Relaxed structures: ZrGeO4

A uniaxial stress strained ZrGeO4 along [001]. Positive strain is tensile. The atoms and the rest of the lattice relaxed, so that the only stress is the imposed one.

ZrGeO4 (I41/a), +0.75% uniaxial strain along [001], relaxed in PBEsol (VASP):
{"group": "I4_1/a", "origin": 2, "cell": {"a": 4.86, "c": 10.614}, "sites": [["Ge", "4a", 0, 0.25, 0.125], ["O", "16f", 0.1744, 0.4829, 0.7925], ["Zr", "4b", 0, 0.25, 0.625]]}

ZrGeO4 (I41/a), +1.5% uniaxial strain along [001], relaxed in PBEsol (VASP):
{"group": "I4_1/a", "origin": 2, "cell": {"a": 4.852, "c": 10.693}, "sites": [["Ge", "4b", 0, 0.25, 0.625], ["O", "16f", 0.1749, 0.4829, 0.2928], ["Zr", "4a", 0, 0.25, 0.125]]}

ZrGeO4 (I41/a), +2.25% uniaxial strain along [001], relaxed in PBEsol (VASP):
{"group": "I4_1/a", "origin": 2, "cell": {"a": 4.844, "c": 10.772}, "sites": [["Ge", "4b", 0, 0.25, 0.625], ["O", "16f", 0.1754, 0.4828, 0.2932], ["Zr", "4a", 0, 0.25, 0.125]]}

ZrGeO4 (I41/a), +2.25% uniaxial strain along [001], other dimensions held, relaxed in PBEsol (VASP):
{"group": "I4_1/a", "origin": 2, "cell": {"a": 4.869, "c": 10.772}, "sites": [["Ge", "4a", 0, 0.25, 0.125], ["O", "16f", 0.175, 0.4825, 0.7936], ["Zr", "4b", 0, 0.25, 0.625]]}
